PbGeNAs (P3m1)

PbGeNAs was modelled from PbTiNAs (P3m1; itself made from InN by substitution) by replacing Ti by Ge.

PBE: plane-wave DFT (VASP), gave the structure
PET-OMat-S: machine-learned potential, relaxed for itself

Computing times, on virtual CPUs of a shared server
Method | k-points | One run
PBE (VASP) | 14×14×5 | 3 min on 1 CPU
r2SCAN (VASP) | 14×14×5 | 7.6 min on 1 CPU
PET-OMat-S | n/a | under 1 s on 1 CPU
One run is the wall time to compute the 4-atom cell from scratch, at fixed geometry with those k-points, plus any analysis of its bands, orbitals and charges, which differs between methods.

A machine-learned potential finds that this structure, once disturbed, distorts and gains at least 68 meV per atom. The density of states is a broadened average over interpolated bands, and can be 20% or more from the value at the Fermi level itself. The Fermi velocity is from interpolated bands, which at times puts it 10 to 20% too low.

data_PbGeNAs
_symmetry_space_group_name_H-M 'P3m1'
_symmetry_Int_Tables_number 156
_cell_length_a 3.185
_cell_length_b 3.185
_cell_length_c 9.02
_cell_angle_alpha 90
_cell_angle_beta 90
_cell_angle_gamma 120
loop_
_atom_site_label
_atom_site_fract_x
_atom_site_fract_y
_atom_site_fract_z
N1 0 0 0.4038
Ge1 0.3333 0.6667 0.486
As1 0.3333 0.6667 0.7627
Pb1 0 0 0.1076

Property | PBE | PET-OMat-S
Formation energy (eV/atom) | 0.224 | 0.211
Volume per atom (Å³) | 19.81 | 19.87
Density of states at E_F (states/eV per atom) | 0.33 | n/a
Mean Fermi velocity (10⁵ m/s) | 9.7 | n/a

It has no band gap in PBE, and the states at the Fermi level are mainly As p and Pb p. Local-orbital LDA in the program CP2K disagrees on the formation energy, giving 0.042 eV/atom.

At 0 K, PET-OMat-S finds almost no stiffness against one strain. In PBE it is unstable against its elements.